Relaxed structures: SnBiSbTe4

One point defect at a time was put into SnBiSbTe4: Sn vacancy; Te vacancy (next to 3 Sb and 3 Sn); Sb-on-Te antisite (next to 3 Sb and 3 Sn). The perfect cell has 28 atoms. Its lattice was held, and the atoms relaxed.

A neutral Sn vacancy in SnBiSbTe4 (R3m), 28-atom cell, relaxed in rev-vdW-DF2 (VASP):
{"group": "R3m", "cell": {"a": 8.808, "c": 41.731}, "sites": [["Bi", "3a", 0, 0, 0.42], ["Bi", "9b", 0.1669, 0.3338, 0.7611], ["Sb", "3a", 0, 0, 0.5806], ["Sb", "9b", 0.1669, 0.3338, 0.906], ["Sn", "9b", 0.0014, 0.5007, 0.9992], ["Te", "3a", 0, 0, 0.137], ["Te", "3a", 0, 0, 0.2874], ["Te", "3a", 0, 0, 0.7105], ["Te", "3a", 0, 0, 0.8656], ["Te", "9b", 0.0052, 0.5026, 0.1347], ["Te", "9b", 0.0057, 0.5029, 0.7093], ["Te", "9b", 0.1681, 0.3361, 0.622], ["Te", "9b", 0.1681, 0.3363, 0.201]]}

A neutral Te vacancy (next to 3 Sb and 3 Sn) in SnBiSbTe4 (R3m), 28-atom cell, relaxed in rev-vdW-DF2 (VASP):
{"group": "R3m", "cell": {"a": 8.808, "c": 41.731}, "sites": [["Bi", "3a", 0, 0, 0.4278], ["Bi", "9b", 0.1667, 0.3334, 0.7594], ["Sb", "3a", 0, 0, 0.5748], ["Sb", "9b", 0.1758, 0.3517, 0.9088], ["Sn", "3a", 0, 0, 0.9994], ["Sn", "9b", 0.0104, 0.5052, 0.9969], ["Te", "3a", 0, 0, 0.1341], ["Te", "3a", 0, 0, 0.7052], ["Te", "3a", 0, 0, 0.8719], ["Te", "9b", 0.0017, 0.5008, 0.2876], ["Te", "9b", 0.0023, 0.5012, 0.8677], ["Te", "9b", 0.1667, 0.3334, 0.0442], ["Te", "9b", 0.1681, 0.3363, 0.4686]]}

A neutral Sb-on-Te antisite (next to 3 Sb and 3 Sn) in SnBiSbTe4 (R3m), 28-atom cell, relaxed in rev-vdW-DF2 (VASP):
{"group": "R3m", "cell": {"a": 8.808, "c": 41.731}, "sites": [["Bi", "3a", 0, 0, 0.4288], ["Bi", "9b", 0.0028, 0.5014, 0.4263], ["Sb", "3a", 0, 0, 0.2869], ["Sb", "3a", 0, 0, 0.5734], ["Sb", "9b", 0.1689, 0.3379, 0.9075], ["Sn", "3a", 0, 0, 0.0001], ["Sn", "9b", 0.0085, 0.5043, 0.9972], ["Te", "3a", 0, 0, 0.135], ["Te", "3a", 0, 0, 0.7103], ["Te", "3a", 0, 0, 0.8668], ["Te", "9b", 0.0003, 0.5001, 0.2877], ["Te", "9b", 0.0016, 0.5008, 0.8669], ["Te", "9b", 0.1676, 0.3352, 0.0444], ["Te", "9b", 0.1681, 0.3361, 0.4696]]}
